Relaxed structures: Ge3Si3N8

One point defect at a time was put into Ge3Si3N8: N vacancy (site 2 of 4); N vacancy (site 4 of 4). The perfect cell has 28 atoms. Its lattice was held, and the atoms relaxed.

Ge3Si3N8 (C2), relaxed in PBE (VASP):
{"group": "C2", "cell": {"a": 9.43, "b": 6.686, "c": 6.62, "beta": 134.42}, "sites": [["Ge", "2b", 0, 0.6345, 0.5], ["Ge", "4c", 0.1205, 0.2475, 0.3713], ["N", "4c", 0.0375, 0.4728, 0.7604], ["N", "4c", 0.0378, 0.0188, 0.8225], ["N", "4c", 0.215, 0.7162, 0.2373], ["N", "4c", 0.2242, 0.7922, 0.7002], ["Si", "2a", 0, 0.8669, 0], ["Si", "4c", 0.2487, 0.5018, 0.1194]]}

A neutral N vacancy (site 2 of 4) in Ge3Si3N8 (C2), 28-atom cell, spin-polarized, relaxed in PBE (VASP):
27
Lattice="4.6882 0 -4.674 0 -6.6858 0 -4.7698 0 -4.7555" pbc="T T T"
N -0.93 -0.116 -8.248
N -1.218 -3.141 -7.932
Si 0.501 -3.316 -7.631
Si -0.578 -0.007 -6.52
N 1.147 -6.524 -6.245
N -1.452 -5.304 -5.93
N 0.775 -3.471 -5.889
N 3.242 -2.001 -5.839
N 3.538 -4.847 -5.659
N -1.163 -1.388 -5.571
Ge 1.676 -5.02 -5.328
Ge -3.021 -1.669 -5.333
Si 4.672 -5.783 -4.664
Si -0.053 -2.46 -4.706
Ge -1.797 -5.05 -4.083
Ge 2.927 -1.648 -4.076
N -3.688 -4.727 -3.874
N 1.067 -1.438 -3.801
N 1.32 -5.33 -3.505
N -0.894 -3.442 -3.526
N -3.325 -1.912 -3.536
Si 0.524 -0.066 -2.881
Ge -2.174 -0.842 -2.46
Ge 2.336 -4.258 -2.331
Si -0.588 -3.365 -1.795
N 1.117 -3.158 -1.491
N 0.825 -0.126 -1.162

A neutral N vacancy (site 4 of 4) in Ge3Si3N8 (C2), 28-atom cell, spin-polarized, relaxed in PBE (VASP):
27
Lattice="4.6882 0 -4.674 0 -6.6858 0 -4.7698 0 -4.7555" pbc="T T T"
N -0.905 -0.187 -8.324
N -1.217 -3.186 -7.905
Si 0.482 -3.356 -7.64
Ge -2.292 -4.416 -6.956
Si -0.606 -0.024 -6.621
N 1.056 -6.475 -6.188
N 0.711 -3.494 -5.884
N 3.254 -1.967 -5.872
N 3.553 -4.777 -5.59
N -1.183 -1.371 -5.646
Ge -3.027 -1.669 -5.366
Ge 1.707 -4.979 -5.282
Si -0.062 -2.421 -4.701
Ge -1.807 -4.941 -4.183
Ge 2.905 -1.721 -4.073
N -3.681 -4.804 -3.794
N 1.078 -1.429 -3.803
N -3.347 -1.951 -3.553
N 1.395 -5.282 -3.491
N -0.877 -3.411 -3.509
N -1.169 -6.468 -3.229
Si 0.537 -6.676 -2.943
Ge -2.381 -0.886 -2.384
Si -0.55 -3.357 -1.79
N 1.159 -3.196 -1.48
N 0.898 -0.078 -1.198
Si 0.001 -5.782 -0.018
